Relaxed structures: SrHfO3

Hydrostatic pressure was applied to SrHfO3. The atoms and the lattice relaxed at each pressure.

SrHfO3 (Pm-3m), at 3 GPa, relaxed in PBE (VASP):
{"group": "Pm-3m", "cell": {"a": 4.114}, "sites": [["Hf", "1b", 0.5, 0.5, 0.5], ["O", "3c", 0, 0.5, 0.5], ["Sr", "1a", 0, 0, 0]]}

SrHfO3 (Pm-3m), at 6 GPa, relaxed in PBE (VASP):
{"group": "Pm-3m", "cell": {"a": 4.092}, "sites": [["Hf", "1b", 0.5, 0.5, 0.5], ["O", "3c", 0, 0.5, 0.5], ["Sr", "1a", 0, 0, 0]]}

SrHfO3 (Pm-3m), at 9 GPa, relaxed in PBE (VASP):
{"group": "Pm-3m", "cell": {"a": 4.071}, "sites": [["Hf", "1b", 0.5, 0.5, 0.5], ["O", "3c", 0, 0.5, 0.5], ["Sr", "1a", 0, 0, 0]]}
